Relaxed structures: NaSbTe2

One point defect at a time was put into NaSbTe2: Sb vacancy; Te vacancy; Te interstitial. The perfect cell has 28 atoms. Its lattice was held, and the atoms relaxed.

A neutral Sb vacancy in NaSbTe2 (R-3m), 28-atom cell, relaxed in PBEsol (VASP):
{"group": "R-3", "cell": {"a": 11.529, "c": 22.531}, "sites": [["Na", "3b", 0, 0, 0.5], ["Na", "18f", 0.0429, 0.809, 0.1678], ["Sb", "18f", 0.0536, 0.8087, 0.6675], ["Te", "6c", 0, 0, 0.2565], ["Te", "18f", 0.0391, 0.8029, 0.4108], ["Te", "18f", 0.0493, 0.8031, 0.9241]]}

A neutral Te vacancy in NaSbTe2 (R-3m), 28-atom cell, relaxed in PBEsol (VASP):
27
Lattice="-7.5105 2.1787 -6.2894 -7.5105 -6.5361 1.2579 -7.5105 4.3574 5.0315" pbc="T T T"
Te -9.573 -0.072 -4.992
Sb -11.202 -2.465 -3.849
Sb -11.286 2.134 -3.749
Te -13.056 -4.365 -2.479
Te -12.992 -0.041 -2.463
Na -7.577 -0.009 -2.467
Te -13.034 4.392 -2.523
Na -15.038 -2.185 -1.264
Te -9.548 -2.224 -1.272
Na -14.995 2.211 -1.285
Te -9.545 2.269 -1.252
Sb -11.263 4.595 -0.08
Sb -11.244 -4.372 0.035
Te -5.517 -0.008 0.02
Na -0.095 -0.025 0.021
Sb -11.267 0.054 -0.007
Te -12.962 2.218 1.227
Na -7.542 2.172 1.248
Na -7.556 -2.171 1.285
Te -12.956 -2.122 1.337
Te -9.568 4.388 2.49
Te -9.566 -4.352 2.559
Na -15.005 0.048 2.579
Te -9.533 0.012 2.568
Sb -11.274 2.179 3.777
Sb -11.322 -2.143 3.868
Te -13.03 -0.001 5.083

A neutral Te interstitial in NaSbTe2 (R-3m), 28-atom cell, relaxed in PBEsol (VASP):
29
Lattice="-7.5105 2.1787 -6.2894 -7.5105 -6.5361 1.2579 -7.5105 4.3574 5.0315" pbc="T T T"
Te -9.667 0.133 -5.337
Sb -11.203 -2.121 -4.138
Sb -11.436 2.116 -3.799
Te -12.89 -4.221 -2.7
Te -8.66 -2.03 -2.692
Na -7.336 0.568 -2.577
Te -13.122 4.361 -2.58
Te -12.926 -0.168 -2.456
Na -15.101 -2.239 -1.36
Na -15.045 2.144 -1.411
Te -9.638 2.138 -1.327
Te -17.093 0.018 -0.332
Te -9.62 -2.273 -0.165
Sb -11.323 4.399 -0.115
Sb -11.488 -4.548 0.051
Te -5.806 -0.116 0.08
Sb -11.394 0.112 0.104
Te -13.131 2.408 1.039
Te -13.173 -2.263 1.105
Na -7.664 2.172 1.227
Na -7.333 -2.346 1.627
Na -15.122 -0.414 2.352
Te -9.708 -4.477 2.528
Te -9.68 4.329 2.477
Te -9.694 0.089 2.572
Sb -11.441 -2.209 3.669
Sb -11.498 2.211 3.673
Te -13.205 -0.013 4.805
Na -15.065 -2.118 6.194
